Relaxed structures: Ge3Si7

A uniaxial stress strained Ge3Si7 along [010]. Positive strain is tensile. Indices refer to the conventional cell of the ordered crystal (Cm). On the cubic axes of the simpler crystal in which Si and Ge aren't told apart, [010] is of the type <110>. The atoms and the rest of the lattice relaxed, so that the only stress is the imposed one.

Ge3Si7 (Cm), relaxed in PBE (GPAW):
{"group": "Cm", "cell": {"a": 20.414, "b": 3.931, "c": 5.551, "beta": 105.77}, "sites": [["Ge", "2a", 0.099, 0, 0.8396], ["Ge", "2a", 0.1, 0.5, 0.1069], ["Ge", "2a", 0.3009, 0, 0.0533], ["Si", "2a", 0.201, 0, 0.6956], ["Si", "2a", 0.2022, 0.5, 0.4554], ["Si", "2a", 0.3009, 0.5, 0.3087], ["Si", "2a", 0.4001, 0.5, 0.652], ["Si", "2a", 0.4013, 0, 0.8969], ["Si", "2a", 0.4967, 0.5, 0.4916], ["Si", "2a", 0.4977, 0, 0.2499]]}

Ge3Si7 (Cm), -0.8% uniaxial strain along [010], relaxed in PBE (GPAW):
{"group": "Cm", "cell": {"a": 20.425, "b": 3.9, "c": 5.566, "beta": 105.8}, "sites": [["Ge", "2a", 0.099, 0, 0.8391], ["Ge", "2a", 0.1001, 0.5, 0.1074], ["Ge", "2a", 0.3009, 0, 0.0527], ["Si", "2a", 0.201, 0, 0.6961], ["Si", "2a", 0.2022, 0.5, 0.4549], ["Si", "2a", 0.3009, 0.5, 0.3092], ["Si", "2a", 0.4001, 0.5, 0.6515], ["Si", "2a", 0.4013, 0, 0.8974], ["Si", "2a", 0.4968, 0.5, 0.4922], ["Si", "2a", 0.4977, 0, 0.2495]]}

Ge3Si7 (Cm), -1.6% uniaxial strain along [010], relaxed in PBE (GPAW):
{"group": "Cm", "cell": {"a": 20.436, "b": 3.869, "c": 5.581, "beta": 105.84}, "sites": [["Ge", "2a", 0.099, 0, 0.8385], ["Ge", "2a", 0.1001, 0.5, 0.108], ["Ge", "2a", 0.3009, 0, 0.0521], ["Si", "2a", 0.201, 0, 0.6967], ["Si", "2a", 0.2022, 0.5, 0.4544], ["Si", "2a", 0.3009, 0.5, 0.3096], ["Si", "2a", 0.4001, 0.5, 0.651], ["Si", "2a", 0.4013, 0, 0.898], ["Si", "2a", 0.4968, 0.5, 0.4927], ["Si", "2a", 0.4977, 0, 0.249]]}

Ge3Si7 (Cm), -2.4% uniaxial strain along [010], relaxed in PBE (GPAW):
{"group": "Cm", "cell": {"a": 20.448, "b": 3.838, "c": 5.596, "beta": 105.87}, "sites": [["Ge", "2a", 0.099, 0, 0.838], ["Ge", "2a", 0.1001, 0.5, 0.1086], ["Ge", "2a", 0.3009, 0, 0.0515], ["Si", "2a", 0.201, 0, 0.6972], ["Si", "2a", 0.2022, 0.5, 0.4538], ["Si", "2a", 0.3009, 0.5, 0.3101], ["Si", "2a", 0.4001, 0.5, 0.6505], ["Si", "2a", 0.4013, 0, 0.8985], ["Si", "2a", 0.4968, 0.5, 0.4933], ["Si", "2a", 0.4977, 0, 0.2484]]}

Ge3Si7 (Cm), -2.4% uniaxial strain along [010], other dimensions held, relaxed in PBE (GPAW):
10
Lattice="3.8376 0.001 0.0001 -0.0014 -5.5507 -0.0019 1.9193 2.7709 -9.8211" pbc="T T T"
Si 1.919 0.015 -9.759
Si 3.838 1.38 -9.777
Si 3.837 -2.762 -7.885
Si 1.918 -1.394 -7.859
Si 1.919 -0.053 -5.911
Ge 3.838 1.382 -5.91
Si 1.918 -1.398 -3.973
Si 3.837 -2.755 -3.949
Ge 1.919 -0.048 -1.966
Ge 3.836 -4.102 -1.946
